Relaxed structures: HfZrGe2O8

In HfZrGe2O8, a fraction x of the Ge atoms was replaced by Si. Every composition used one cell of 12 atoms with 2 of these sites, and the atoms and the lattice relaxed.

HfZrSiGeO8 (I-4), relaxed in PBE (GPAW):
{"group": "I-4", "cell": {"a": 4.845, "c": 10.609}, "sites": [["Ge", "2a", 0, 0, 0], ["Hf", "2b", 0, 0, 0.5], ["O", "8g", 0.1659, 0.2481, 0.6712], ["O", "8g", 0.1692, 0.7225, 0.0814], ["Si", "2d", 0, 0.5, 0.75], ["Zr", "2c", 0, 0.5, 0.25]]}

HfZrSi2O8 (I-4), relaxed in PBE (GPAW):
{"group": "I-4", "cell": {"a": 4.771, "c": 10.576}, "sites": [["Hf", "2b", 0, 0, 0.5], ["O", "8g", 0.1592, 0.2391, 0.672], ["O", "8g", 0.1601, 0.7394, 0.0776], ["Si", "2a", 0, 0, 0], ["Si", "2d", 0, 0.5, 0.75], ["Zr", "2c", 0, 0.5, 0.25]]}
